Relaxed structures: InAl3O6

One point defect at a time was put into InAl3O6: Al vacancy (site 2 of 3); In-on-Al antisite (site 2 of 3); In vacancy. The perfect cell has 40 atoms. Its lattice was held, and the atoms relaxed.

A neutral Al vacancy (site 2 of 3) in InAl3O6 (R3), 40-atom cell, spin-polarized, relaxed in PBEsol (Quantum ESPRESSO):
{"group": "R3", "cell": {"a": 9.926, "c": 13.317}, "sites": [["Al", "3a", 0, 0, 0.3462], ["Al", "3a", 0, 0, 0.648], ["Al", "9b", 0.0017, 0.5, 0.1454], ["Al", "9b", 0.0062, 0.507, 0.6531], ["Al", "9b", 0.0068, 0.5011, 0.35], ["In", "3a", 0, 0, 0.8639], ["In", "9b", 0.0199, 0.5093, 0.864], ["O", "9b", 0.0063, 0.8176, 0.0738], ["O", "9b", 0.0076, 0.3347, 0.0802], ["O", "9b", 0.0272, 0.1787, 0.583], ["O", "9b", 0.0349, 0.6818, 0.58], ["O", "9b", 0.1462, 0.4668, 0.5855], ["O", "9b", 0.1594, 0.668, 0.079], ["O", "9b", 0.1607, 0.1526, 0.7422], ["O", "9b", 0.1637, 0.029, 0.2625]]}

A neutral In-on-Al antisite (site 2 of 3) in InAl3O6 (R3), 40-atom cell, relaxed in PBEsol (Quantum ESPRESSO):
{"group": "R3", "cell": {"a": 9.926, "c": 13.317}, "sites": [["Al", "3a", 0, 0, 0.3533], ["Al", "3a", 0, 0, 0.6528], ["Al", "9b", 0.005, 0.5031, 0.3491], ["Al", "9b", 0.166, 0.8317, 0.9863], ["Al", "9b", 0.1665, 0.8327, 0.4775], ["In", "3a", 0, 0, 0.1372], ["In", "3a", 0, 0, 0.8651], ["In", "9b", 0.1688, 0.3383, 0.2011], ["O", "9b", 0.0075, 0.3348, 0.0798], ["O", "9b", 0.0108, 0.8184, 0.0746], ["O", "9b", 0.0348, 0.678, 0.5805], ["O", "9b", 0.0376, 0.1786, 0.5838], ["O", "9b", 0.1454, 0.4663, 0.5861], ["O", "9b", 0.1579, 0.018, 0.2578], ["O", "9b", 0.1613, 0.1526, 0.7422], ["O", "9b", 0.1624, 0.67, 0.0785]]}

A neutral In vacancy in InAl3O6 (R3), 40-atom cell, spin-polarized, relaxed in PBEsol (Quantum ESPRESSO):
{"group": "R3", "cell": {"a": 9.926, "c": 13.317}, "sites": [["Al", "3a", 0, 0, 0.1443], ["Al", "3a", 0, 0, 0.3523], ["Al", "3a", 0, 0, 0.6714], ["Al", "9b", 0.0001, 0.5004, 0.652], ["Al", "9b", 0.1659, 0.8299, 0.6852], ["Al", "9b", 0.17, 0.8246, 0.4782], ["In", "9b", 0.1682, 0.3367, 0.1999], ["O", "9b", 0.0089, 0.3384, 0.0781], ["O", "9b", 0.0131, 0.8409, 0.0761], ["O", "9b", 0.0349, 0.6763, 0.5821], ["O", "9b", 0.0364, 0.1783, 0.5845], ["O", "9b", 0.1346, 0.4527, 0.5841], ["O", "9b", 0.1539, 0.0216, 0.2502], ["O", "9b", 0.1598, 0.6711, 0.0773], ["O", "9b", 0.1652, 0.1629, 0.7406]]}
